Crystal record: HfTa6Nb2 (P-3m1)

This crystal was built from TiTa6Nb2 (P-3m1) by replacing Ti by Hf.

VASP relaxed the cell in r2SCAN, with PBE PAW potentials (Nb_sv, Hf_pv, Ta_pv), a 450 eV cutoff, Gaussian smearing of 0.1 eV. That geometry also served for the hybrid HSE06 (VASP) and RPA@r2SCAN (VASP). A copy was also relaxed with PBEsol (VASP).

Computing times, on virtual CPUs of a shared Intel Xeon server
Method | k-points | One run
r2SCAN (VASP) | 8×8×4 | not given
r2SCAN (GPAW) | 8×8×4 | 19 min on 8 CPUs
PBEsol (VASP) | 8×8×4 | not given
SCAN (VASP) | 8×8×4 | not given
SCAN+rVV10 (VASP) | 8×8×4 | not given
HSE06 (VASP) | 8×8×4 | not given
RPA@r2SCAN (VASP) | n/a | not given
One run is the wall time to compute the 9-atom cell from scratch, at fixed geometry with those k-points, plus any analysis of its bands, orbitals and charges, which differs between methods. HSE06 (VASP) takes its exact exchange from every second k-point along each axis. The RPA's time for a cell covers about twenty starts of its program, on the primitive cell and several k-meshes, which count as one run.

The RPA's numerical error is about 5 meV per atom in a crystal with a clear gap and 15 in one without, or at times three times that, so it doesn't resolve smaller differences. HSE06 tends to make a metal's bands too wide and its moments too large, so a GGA is often nearer to measurement. The density of states is a broadened average over interpolated bands, and can be 20% or more from the value at the Fermi level itself.

Method | Formation energy (eV/atom) | Volume per atom (Å³) | Density of states at E_F (states/eV per atom)
r2SCAN | 0.042 | 18.47 | 1.29
HSE06 | n/a | n/a | 1.00
PBEsol | 0.038 | 17.96 | 1.34
RPA@r2SCAN | 0.047 | n/a | n/a

It has no band gap in r2SCAN. It has none in HSE06 either.

At 0 K, the machine-learned potential PET-OMat-S finds no imaginary vibration in a supercell of 72 atoms. In r2SCAN it is unstable against its elements.

The crystal is trigonal (P-3m1). Its primitive cell in JSON:
{"lattice_angstrom": [[4.6961, 0.0, 0.0], [-2.348, 4.0669, 0.0], [0.0, 0.0, 8.7016]], "species": ["Hf", "Nb", "Nb", "Ta", "Ta", "Ta", "Ta", "Ta", "Ta"], "fractional": [[0.0, 0.0, 0.0], [0.3333, 0.6667, 0.4506], [0.6667, 0.3333, 0.5494], [0.0, 0.0, 0.3347], [0.0, 0.0, 0.6653], [0.3333, 0.6667, 0.1273], [0.6667, 0.3333, 0.8727], [0.3333, 0.6667, 0.7826], [0.6667, 0.3333, 0.2174]]}